Relaxed structures: HfNi4As2

The outermost plane of Ni on both faces of a (001) film of HfNi4As2 was replaced by Fe, Co or Pt. The film has 28 atoms in its cell. They relaxed, at the in-plane lattice that an earlier step gave it.

A (001) film of HfNi4As2, about 8 Å thick (on the ordered crystal's own axes), relaxed in PBE:
28
Lattice="7.0649 0 0 0 7.0649 0 0 0 18.6404" pbc="T T F"
As 5.437 1.628 6.282
As 1.628 5.437 6.282
Ni 2.4 0.62 6.643
Ni 0.62 2.4 6.643
Ni 6.445 4.665 6.643
Ni 4.665 6.445 6.643
Hf 3.532 3.532 6.8
Hf 0 0 8.061
Ni 4.198 1.097 8.372
As 2.033 2.033 8.44
Ni 5.968 2.867 8.372
Ni 1.097 4.198 8.372
As 5.032 5.032 8.44
Ni 2.867 5.968 8.372
As 5.566 1.499 10.2
As 1.499 5.566 10.2
Ni 2.436 0.666 10.268
Ni 0.666 2.436 10.268
Ni 6.399 4.629 10.268
Ni 4.629 6.399 10.268
Hf 3.532 3.532 10.58
Hf 0 0 11.841
Ni 4.152 1.133 11.997
Ni 5.932 2.913 11.997
Ni 1.133 4.152 11.997
Ni 2.913 5.932 11.997
As 1.905 1.905 12.358
As 5.16 5.16 12.358

A (001) film of HfNi4As2, about 8 Å thick (on the ordered crystal's own axes), with Fe for the outermost Ni, spin-polarized, relaxed in PBE:
28
Lattice="7.0649 0 0 0 7.0649 0 0 0 19.0765" pbc="T T F"
As 5.474 1.591 6.435
As 1.591 5.474 6.435
Fe 2.488 0.693 6.723
Fe 0.693 2.488 6.723
Fe 6.372 4.577 6.723
Fe 4.577 6.372 6.723
Hf 3.532 3.532 7.049
Hf 0 0 8.383
Ni 4.203 1.088 8.516
Ni 5.977 2.862 8.516
Ni 1.088 4.203 8.516
Ni 2.862 5.977 8.516
As 2.021 2.021 8.695
As 5.044 5.044 8.695
As 5.554 1.511 10.381
As 1.511 5.554 10.381
Ni 2.444 0.67 10.561
Ni 0.67 2.444 10.561
Ni 6.395 4.621 10.561
Ni 4.621 6.395 10.561
Hf 3.532 3.532 10.694
Hf 0 0 12.028
Fe 4.225 1.044 12.353
Fe 6.021 2.84 12.353
Fe 1.044 4.225 12.353
Fe 2.84 6.021 12.353
As 1.942 1.942 12.641
As 5.123 5.123 12.641

A (001) film of HfNi4As2, about 8 Å thick (on the ordered crystal's own axes), with Co for the outermost Ni, spin-polarized, relaxed in PBE:
28
Lattice="7.0649 0 0 0 7.0649 0 0 0 19.0765" pbc="T T F"
As 5.451 1.614 6.444
As 1.614 5.451 6.444
Co 2.397 0.646 6.849
Co 0.646 2.397 6.849
Co 6.419 4.668 6.849
Co 4.668 6.419 6.849
Hf 3.532 3.532 7.039
Hf 0 0 8.287
Ni 4.192 1.11 8.545
Ni 5.955 2.873 8.545
Ni 1.11 4.192 8.545
Ni 2.873 5.955 8.545
As 2.027 2.027 8.692
As 5.038 5.038 8.692
As 5.559 1.506 10.385
As 1.506 5.559 10.385
Ni 2.423 0.659 10.532
Ni 0.659 2.423 10.532
Ni 6.406 4.642 10.532
Ni 4.642 6.406 10.532
Hf 3.532 3.532 10.789
Hf 0 0 12.037
Co 4.179 1.135 12.227
Co 5.93 2.886 12.227
Co 1.135 4.179 12.227
Co 2.886 5.93 12.227
As 1.919 1.919 12.632
As 5.146 5.146 12.632

A (001) film of HfNi4As2, about 8 Å thick (on the ordered crystal's own axes), with Pt for the outermost Ni, relaxed in PBE:
28
Lattice="7.0649 0 0 0 7.0649 0 0 0 19.0765" pbc="T T F"
As 5.301 1.764 6.164
As 1.764 5.301 6.164
Pt 2.337 0.542 6.664
Pt 0.542 2.337 6.664
Pt 6.523 4.728 6.664
Pt 4.728 6.523 6.664
Hf 3.532 3.532 7.017
Hf 0 0 8.214
Ni 4.184 1.128 8.565
Ni 5.937 2.881 8.565
Ni 1.128 4.184 8.565
Ni 2.881 5.937 8.565
As 2.069 2.069 8.74
As 4.996 4.996 8.74
As 5.602 1.463 10.337
As 1.463 5.602 10.337
Ni 2.405 0.651 10.511
Ni 0.651 2.405 10.511
Ni 6.414 4.66 10.511
Ni 4.66 6.414 10.511
Hf 3.532 3.532 10.862
Hf 0 0 12.059
Pt 4.075 1.196 12.412
Pt 5.869 2.99 12.412
Pt 1.196 4.075 12.412
Pt 2.99 5.869 12.412
As 1.768 1.768 12.912
As 5.296 5.296 12.912
